Relaxed structures: Ca3Ag2Zn

In Ca3Ag2Zn, one Ag atom in 8 was replaced by Li or Cd. All runs used one cell of 24 atoms, in which the atoms and the lattice relaxed.

Ca3Ag2Zn (C2/m), relaxed in PBEsol:
{"group": "C2/m", "cell": {"a": 5.115, "b": 15.391, "c": 3.643, "beta": 90.1}, "sites": [["Ag", "4h", 0, 0.166, 0.5], ["Ca", "2a", 0, 0, 0], ["Ca", "4g", 0, 0.3338, 0], ["Zn", "2d", 0, 0.5, 0.5]]}

Li substituting for Ag in Ca3Ag2Zn (C2/m), 1 in 8, relaxed in PBEsol:
24
Lattice="-2.5742 -7.7347 -3.6532 -2.5742 7.7347 -3.6532 5.1395 0 -7.3001" pbc="T T T"
Ca 2.497 2.568 -10.986
Ca 2.56 -2.511 -10.908
Ca -0.014 -0.011 -10.949
Ca 2.56 7.682 -10.911
Ag 2.573 -5.164 -9.214
Ag -0.006 -2.573 -9.129
Zn -2.632 0.066 -9.14
Zn 2.62 0.066 -9.118
Ag -0.006 2.563 -9.129
Ag 2.61 5.109 -9.123
Ca -2.571 -2.511 -7.35
Ca 0.063 -5.167 -7.344
Ca 2.562 -2.567 -7.293
Ca 0.002 -0.011 -7.309
Ca -2.508 2.568 -7.273
Ca 2.5 2.568 -7.261
Ca 0.001 5.168 -7.312
Li -2.575 -5.152 -5.479
Ag -0.047 -2.626 -5.482
Zn -2.575 0.005 -5.479
Zn 2.569 -0.012 -5.476
Ag -2.575 5.159 -5.479
Ag -0.01 2.57 -5.391
Ca 0.003 -0.053 -3.694

Li substituting for Ag in Ca3Ag2Zn (C2/m), 1 in 8, relaxed in r2SCAN:
24
Lattice="-2.6121 -7.8436 -3.6865 -2.6121 7.8436 -3.6865 5.2087 0 -7.3621" pbc="T T T"
Ca 2.522 2.599 -11.082
Ca 2.59 -2.541 -11.002
Ca -0.02 -0.012 -11.043
Ca 2.59 7.789 -11.002
Ag 2.605 -5.237 -9.301
Ag -0.01 -2.61 -9.209
Zn -2.679 0.072 -9.22
Zn 2.659 0.072 -9.199
Ag -0.01 2.603 -9.209
Ag 2.645 5.177 -9.201
Ca 0.065 -5.245 -7.409
Ca 2.593 -2.594 -7.355
Ca -2.609 -2.541 -7.416
Ca 0.001 -0.012 -7.376
Ca 0 5.249 -7.378
Ca -2.542 2.599 -7.337
Ca 2.528 2.599 -7.323
Li -2.614 -5.235 -5.528
Ag -0.052 -2.667 -5.531
Zn -2.614 0.006 -5.528
Zn 2.602 -0.013 -5.523
Ag -2.614 5.233 -5.528
Ag -0.013 2.607 -5.432
Ca 0.003 -0.055 -3.73

Li substituting for Ag in Ca3Ag2Zn (C2/m), 1 in 8, relaxed in HSE06:
24
Lattice="-2.6671 -7.9744 -3.7384 -2.6671 7.9744 -3.7384 5.2996 0 -7.4525" pbc="T T T"
Ca -0.034 -0.012 -11.191
Ca 2.566 2.649 -11.219
Ca 2.626 7.924 -11.151
Ca 2.627 -2.595 -11.149
Ag 2.645 -5.329 -9.411
Ag -0.022 -2.653 -9.331
Zn -2.738 0.072 -9.345
Zn 2.695 0.072 -9.316
Ag -0.022 2.643 -9.331
Ag 2.682 5.268 -9.319
Ca 0.047 -5.326 -7.501
Ca -2.67 -2.595 -7.512
Ca -0.009 -0.012 -7.471
Ca -0.011 5.333 -7.475
Ca 2.634 -2.642 -7.449
Ca -2.609 2.649 -7.443
Ca 2.577 2.648 -7.423
Li -2.671 -5.329 -5.605
Ag -0.058 -2.707 -5.605
Zn -2.671 0.008 -5.605
Zn 2.645 -0.005 -5.592
Ag -2.671 5.319 -5.605
Ag -0.021 2.645 -5.512
Ca -0.002 -0.05 -3.772

Cd substituting for Ag in Ca3Ag2Zn (C2/m), 1 in 8, relaxed in PBEsol:
24
Lattice="-2.5732 -7.7232 -3.6495 -2.5732 7.7232 -3.6495 5.1348 0 -7.2908" pbc="T T T"
Ca 2.519 2.569 -10.956
Ca 2.559 -2.534 -10.917
Ca -0.012 -0.003 -10.936
Ca 2.559 7.689 -10.917
Ag 2.569 -5.161 -9.179
Ag -0.007 -2.569 -9.119
Zn -2.606 0.042 -9.13
Zn 2.592 0.042 -9.107
Ag -0.007 2.565 -9.119
Ag 2.58 5.129 -9.105
Ca 0.036 -5.156 -7.317
Ca 2.561 -2.564 -7.289
Ca -2.574 -2.534 -7.32
Ca -0.003 -0.003 -7.301
Ca -2.533 2.569 -7.281
Ca 2.523 2.567 -7.271
Ca -0.002 5.159 -7.298
Cd -2.575 -5.166 -5.473
Ag -0.022 -2.595 -5.483
Zn -2.575 0.002 -5.473
Zn 2.566 -0.009 -5.469
Ag -2.575 5.157 -5.473
Ag -0.01 2.562 -5.409
Ca 0 -0.034 -3.671

Cd substituting for Ag in Ca3Ag2Zn (C2/m), 1 in 8, relaxed in r2SCAN:
24
Lattice="-2.6079 -7.8262 -3.6876 -2.6079 7.8262 -3.6876 5.1958 0 -7.3612" pbc="T T T"
Ca 2.546 2.599 -11.064
Ca 2.585 -2.567 -11.028
Ca -0.018 -0.003 -11.044
Ca 2.585 7.793 -11.024
Ag 2.596 -5.231 -9.269
Ag -0.012 -2.609 -9.21
Zn -2.649 0.043 -9.221
Zn 2.624 0.043 -9.199
Ag -0.012 2.601 -9.21
Ag 2.606 5.201 -9.194
Ca 0.031 -5.23 -7.387
Ca -2.61 -2.567 -7.392
Ca 2.589 -2.592 -7.361
Ca -0.007 -0.003 -7.377
Ca -2.571 2.599 -7.356
Ca -0.006 5.234 -7.372
Ca 2.552 2.596 -7.345
Cd -2.61 -5.243 -5.53
Ag -0.023 -2.625 -5.539
Zn -2.61 0.001 -5.53
Zn 2.595 -0.005 -5.523
Ag -0.013 2.595 -5.463
Ag -2.61 5.228 -5.53
Ca -0.002 -0.033 -3.709

Cd substituting for Ag in Ca3Ag2Zn (C2/m), 1 in 8, relaxed in HSE06:
24
Lattice="-2.6653 -7.9638 -3.7334 -2.6653 7.9638 -3.7334 5.2927 0 -7.4402" pbc="T T T"
Ca 2.625 -2.619 -11.156
Ca -0.031 -0.001 -11.171
Ca 2.591 2.65 -11.185
Ca 2.625 7.932 -11.155
Ag 2.639 -5.324 -9.369
Ag -0.024 -2.653 -9.317
Zn -2.713 0.041 -9.333
Zn 2.666 0.041 -9.301
Ag -0.024 2.644 -9.317
Ag 2.65 5.297 -9.297
Ca 0.018 -5.318 -7.468
Ca -2.672 -2.619 -7.478
Ca -0.016 -0.001 -7.462
Ca -0.015 5.321 -7.457
Ca 2.633 -2.643 -7.444
Ca -2.638 2.65 -7.449
Ca 2.6 2.646 -7.432
Cd -2.67 -5.334 -5.597
Ag -0.032 -2.666 -5.603
Zn -2.67 0.001 -5.597
Zn 2.642 -0.006 -5.583
Ag -2.67 5.319 -5.597
Ag -0.021 2.639 -5.531
Ca -0.007 -0.032 -3.746
